Crystal record: Cd3Zn3SeTe5 (Cm)

The starting structure is that of CdTe (F-43m), with 1/2 of the Cd replaced by Zn and 1/6 of the Te replaced by Se in one ordered arrangement.

How was it computed?
We optimised the atoms and lattice with plane-wave PBEsol in VASP, keeping the symmetry. We then ran the hybrid PBE0@PBE (GPAW) and PBE (Quantum ESPRESSO) on the result. For comparison we relaxed it with the machine-learned potential PET-OMat-S.

Computing times, on virtual CPUs of a shared server
Method | k-points | One run
PBEsol (VASP) | 6×4×6 | not given
PBE (Quantum ESPRESSO) | 6×4×6 | 4.8 min on 16 CPUs
PBE0@PBE (GPAW) | 3×2×3 | not given
PET-OMat-S | n/a | under 1 s on 1 CPU
One run is the wall time to compute the 12-atom cell from scratch, at fixed geometry with those k-points, plus any analysis of its bands, orbitals and charges, which differs between methods.

Spin-orbit coupling is left out of the properties listed below, though the crystal holds Te.

What does the calculation predict?
Property | Method and value
Band gap (eV) | PBEsol gives 0.31, PBE0@PBE gives 1.83, PBE gives 0.39
Formation energy (eV/atom) | PBEsol gives −0.387, PET-OMat-S gives −0.466
Volume per atom (Å³) | PBEsol gives 30.00, PET-OMat-S gives 31.83
Bulk modulus (GPa) | PET-OMat-S gives 39
Harmonic-mean electron mass (m_e) | PBEsol gives 0.059
Harmonic-mean hole mass (m_e) | PBEsol gives 0.13

In PBEsol the gap is direct; the valence edge is mainly Te p; the conduction edge is mainly Zn s and Te s.

What is known of its stability?
At 0 K, PET-OMat-S finds no imaginary vibration in a supercell of 24 atoms.

Where are the atoms?
The crystal is monoclinic (Cm). Its primitive cell in extended XYZ format, in Å:
12
Lattice="0 4.3864 0 -2.5358 0 7.1773 8.8982 -2.1932 7.1854" pbc="T T T"
Zn 0.588 2.193 9.502
Zn 4.445 2.193 8.332
Zn 1.78 0 6.133
Se 2.119 2.193 7.484
Cd 8.848 2.193 7.204
Cd 3.356 0 11.907
Cd -1.235 2.193 3.569
Te 5.037 0 9.705
Te -0.686 0 5.183
Te 6.215 2.193 6.386
Te 3.264 0 3.851
Te 0.628 2.193 1.532

Cd has 4 Te at 2.75 to 2.83 Å.